Magnetic moments of Sr3Re2FeO9 (P63mc)

The starting structure is that of Ba3Ru2FeO9 (P63mc), with Ba replaced by Sr, and Ru replaced by Re.

Method
VASP relaxed the atoms and the lattice in PBE+U, with PBE PAW potentials (O, Fe_pv, Sr_sv, Re), a 520 eV cutoff, Gaussian smearing of 0.05 eV, U = 5.3 eV on Fe d and 5×5×2 k-points along the computed cell's own vectors. r2SCAN was run once at that geometry, with no U, from the same starting spins. The spins are collinear and spin–orbit coupling is left out, so no moment has an orbital part. An atom's moment is the part within a sphere round it, so the atoms' moments needn't add up to the cell's. In a test, such moments on V to Ni lay typically 0.2 to 0.4 μB from measured ordered moments. In a test, a search of spin orders like the one below ended with antiparallel spins for three in four known antiferromagnets, and with parallel ones for seven in eight ferromagnets.

Computing times, on virtual CPUs of a shared Intel Xeon server
Method | k-points | Work | Runs | Total CPU time
PBE+U (VASP) | 5×5×2 | 1 cell of 30 atoms, relaxed | 5 | 9.5 h
r2SCAN (VASP) | 5×5×2 | 1 cell of 30 atoms, fixed geometry | 1 | 3.2 h
A total includes any relaxation, mostly from another method's geometry, and further runs for band edges, spin states, other properties or references, whose cells and meshes can differ.

A machine-learned potential finds that the relaxed structure, once disturbed, distorts and gains about 8 meV per atom or more. In a metal, r2SCAN tends to overstate moments. The PBE+U formation energy is against the pure elements, each relaxed by the same method but with no U on Fe. It includes the fitted corrections of Wang et al. (2021) that the Materials Project uses: −0.687 eV for each O and −2.256 eV for each Fe. In a test on known compounds, such values lay typically 0.05 eV per atom from measured enthalpies, and over 0.18 in one case of ten. It doesn't show whether the crystal is stable against other compounds.

Structure
The crystal is hexagonal, P63mc (No. 186), with a = 5.720 Å, c = 13.868 Å. These and the sites are of the conventional cell, and the computed one has 30 atoms.

Element | Site | Position | Spin moment in PBE+U (μB) | Spin moment in r2SCAN (μB)
O | 6c | 0.5038, 0.0075, 0.2431 | 0.03 | 0.03
O | 6c | 0.3314, 0.1657, 0.0831 | 0.01 | −0.02
O | 6c | 0.3146, 0.1573, 0.4215 | 0.03 | 0.11
Fe | 2b | 2/3, 1/3, 0.3483 | 3.76 | 3.85
Sr | 2b | 1/3, 2/3, 0.0976 | 0.01 | 0.01
Sr | 2b | 1/3, 2/3, 0.3861 | 0.00 | 0.00
Sr | 2a | 0, 0, 0.2605 | 0.00 | 0.00
Re | 2a | 0, 0, 0.0053 | −0.06 | 0.95
Re | 2b | 2/3, 1/3, 0.1591 | 0.24 | −1.24

Results
Property | Method and value
Net spin moment of the 30-atom cell | PBE+U gives 8.47 μB, r2SCAN gives 8.03 μB
Formation energy | PBE+U gives −2.492 eV/atom
Volume | PBE+U gives 13.10 Å³ per atom

In PBE+U the state given has parallel spins, and no gap or one of under 0.1 eV. Its spins started with sizes of 5 μB on Fe and 1 μB on Re. The crystal was first relaxed from a start with parallel spins, and one other pattern of signs was then tried at that geometry. The first state is the one given. The other had antiparallel spins that cancel, and lay 1 meV per atom of Fe above it. So small a difference leaves the true order open. The relaxation kept the symmetry of the atoms and their starting spins. Any distortions of under 0.02 Å were then averaged out. r2SCAN reached another spin state than PBE+U did.